Crystal record: Pb2SiC (Pmm2)

Pb2SiC was modelled from Ge2SiC (Pmm2; itself made from C by substitution) by replacing Ge by Pb.

How was it computed?
PBE: plane-wave DFT (VASP), gave the structure
PET-MAD-S 1.6: machine-learned potential, relaxed for itself

Computing times, on virtual CPUs of a shared server
Method | k-points | One run
PBE (VASP) | 12×10×7 | 4.8 min on 1 CPU
r2SCAN (VASP) | 12×10×7 | 5.6 min on 2 CPUs
PET-MAD-S 1.6 | n/a | under 1 s on 1 CPU
One run is the wall time to compute the 4-atom cell from scratch, at fixed geometry with those k-points, plus any analysis of its bands, orbitals and charges, which differs between methods.

The cell's proportions changed by 70% as it relaxed. A machine-learned potential finds that this structure, once disturbed, distorts and gains at least 17 meV per atom. The density of states is a broadened average over interpolated bands, and can be 20% or more from the value at the Fermi level itself. The formation energy's elemental references include diamond-cubic C. The Fermi velocity is from interpolated bands, which at times puts it 10 to 20% too low.

Where are the atoms?
The crystal is orthorhombic, Pmm2 (No. 25), with a = 3.177 Å, b = 3.584 Å, c = 8.589 Å. Its sites are C 1c (1/2, 0, 0.802); Si 1a (0, 0, 0.908); Pb 1d (1/2, 1/2, 0.613), 1b (0, 1/2, 0.176).

What does the calculation predict?
Property | PBE | PET-MAD-S 1.6
Formation energy (eV/atom) | 0.461 | 0.436
Volume per atom (Å³) | 24.44 | 24.35
Density of states at E_F (states/eV per atom) | 0.33 | n/a
Mean Fermi velocity (10⁵ m/s) | 8.0 | n/a

It has no band gap in PBE.

What is known of its stability?
At 0 K, PET-MAD-S 1.6 finds almost no stiffness against one strain. In PBE it is unstable against its elements.